Relaxed structures: MnTe

Biaxial strain was applied to MnTe in the (11-20) plane. Positive strain is tensile. The atoms and the rest of the lattice relaxed, so that the only stress is the imposed one.

MnTe (P63/mmc), spin-polarized, relaxed in PBEsol (GPAW):
{"group": "P6_3/mmc", "cell": {"a": 3.971, "c": 6.19}, "sites": [["Mn", "2a", 0, 0, 0], ["Te", "2c", "1/3", "2/3", 0.25]]}

MnTe (P63/mmc), +0.5% biaxial strain in the (11-20) plane, spin-polarized, relaxed in PBEsol (GPAW):
{"group": "Cmcm", "cell": {"a": 3.959, "b": 6.912, "c": 6.22}, "sites": [["Mn", "4a", 0, 0, 0], ["Te", "4c", 0, 0.3328, 0.25]]}

MnTe (P63/mmc), +0.5% biaxial strain in the (11-20) plane, spin-polarized, relaxed in LDA (CP2K):
{"group": "Cmcm", "cell": {"a": 3.977, "b": 6.948, "c": 6.264}, "sites": [["Mn", "4a", 0, 0, 0], ["Te", "4c", 0, 0.3329, 0.25]]}

MnTe (P63/mmc), +1% biaxial strain in the (11-20) plane, spin-polarized, relaxed in PBEsol (GPAW):
{"group": "Cmcm", "cell": {"a": 3.946, "b": 6.947, "c": 6.251}, "sites": [["Mn", "4a", 0, 0, 0], ["Te", "4c", 0, 0.3324, 0.25]]}

MnTe (P63/mmc), +1% biaxial strain in the (11-20) plane, spin-polarized, relaxed in LDA (CP2K):
{"group": "Cmcm", "cell": {"a": 3.963, "b": 6.983, "c": 6.296}, "sites": [["Mn", "4a", 0, 0, 0], ["Te", "4c", 0, 0.3325, 0.25]]}

MnTe (P63/mmc), +1.5% biaxial strain in the (11-20) plane, spin-polarized, relaxed in PBEsol (GPAW):
{"group": "Cmcm", "cell": {"a": 3.934, "b": 6.981, "c": 6.282}, "sites": [["Mn", "4a", 0, 0, 0], ["Te", "4c", 0, 0.332, 0.25]]}

MnTe (P63/mmc), +1.5% biaxial strain in the (11-20) plane, spin-polarized, relaxed in LDA (CP2K):
{"group": "Cmcm", "cell": {"a": 3.948, "b": 7.018, "c": 6.327}, "sites": [["Mn", "4a", 0, 0, 0], ["Te", "4c", 0, 0.3322, 0.25]]}

MnTe (P63/mmc), +1.5% biaxial strain in the (11-20) plane, other dimensions held, spin-polarized, relaxed in PBEsol (GPAW):
{"group": "Cmcm", "cell": {"a": 3.971, "b": 6.981, "c": 6.282}, "sites": [["Mn", "4a", 0, 0, 0], ["Te", "4c", 0, 0.3325, 0.25]]}

MnTe (P63/mmc), +1.5% biaxial strain in the (11-20) plane, other dimensions held, spin-polarized, relaxed in LDA (CP2K):
{"group": "Cmcm", "cell": {"a": 3.992, "b": 7.018, "c": 6.327}, "sites": [["Mn", "4a", 0, 0, 0], ["Te", "4c", 0, 0.3327, 0.25]]}
